Rb2TaBr6 (Fm-3m)

Rb2TaBr6 was modelled from K2TaCl6 (Fm-3m) by replacing Cl by Br, then replacing K by Rb.

The geometry is from r2SCAN (VASP, 450 eV cutoff) under symmetry constraints. Values from PBEsol (Quantum ESPRESSO) and the machine-learned potential SevenNet-l3i5 follow a separate relaxation.

Computing times, on virtual CPUs of a shared Intel Xeon server
Method | k-points | One run
r2SCAN (VASP) | 5×5×5 | not given
r2SCAN (GPAW) | 5×5×5 | 5.7 min on 4 CPUs
PBEsol (Quantum ESPRESSO) | 5×5×5 | not given
LAK (VASP) | 5×5×5 | not given
SevenNet-l3i5 | n/a | under 1 s on 1 CPU
One run is the wall time to compute the 9-atom cell from scratch, at fixed geometry with those k-points, plus any analysis of its bands, orbitals and charges, which differs between methods.

The formation energy's elemental references include the Br2 molecule. The density of states is a broadened average over interpolated bands, and can be 20% or more from the value at the Fermi level itself.

The crystal is cubic (Fm-3m). Its primitive cell in POSCAR format:
Rb2TaBr6
1.0
-3.7488 -3.7488 5.3016
0 -7.4975 0
3.7488 -3.7488 5.3016
Br Rb Ta
6 2 1
Direct
0.7581 0.2419 0.7581
0.7581 0.7581 0.2419
0.2419 0.7581 0.7581
0.2419 0.7581 0.2419
0.7581 0.2419 0.2419
0.2419 0.2419 0.7581
0.75 0.75 0.75
0.25 0.25 0.25
0 0 0

At 0 K, SevenNet-l3i5 finds no imaginary vibration in a supercell of 72 atoms.

Method | Formation energy (eV/atom) | Volume per atom (Å³) | Bulk modulus (GPa) | Density of states at E_F (states/eV per atom)
r2SCAN | −1.610 | 33.11 | n/a | 1.04
PBEsol | −1.451 | 31.64 | n/a | 0.92
SevenNet-l3i5 | −1.423 | 36.04 | 10 | n/a

It has no band gap in r2SCAN, and the states at the Fermi level are mainly Ta d. Local-orbital LDA in the program SIESTA disagrees on the volume per atom, giving 28.78 Å³.

The measured lattice constant a is 10.6203 Å at 296 K (Hartwig, 2003), while r2SCAN gives 10.603 Å. The measured volume per atom is 33.27 Å³ at 296 K (Hartwig, 2003), while r2SCAN gives 33.11 Å³.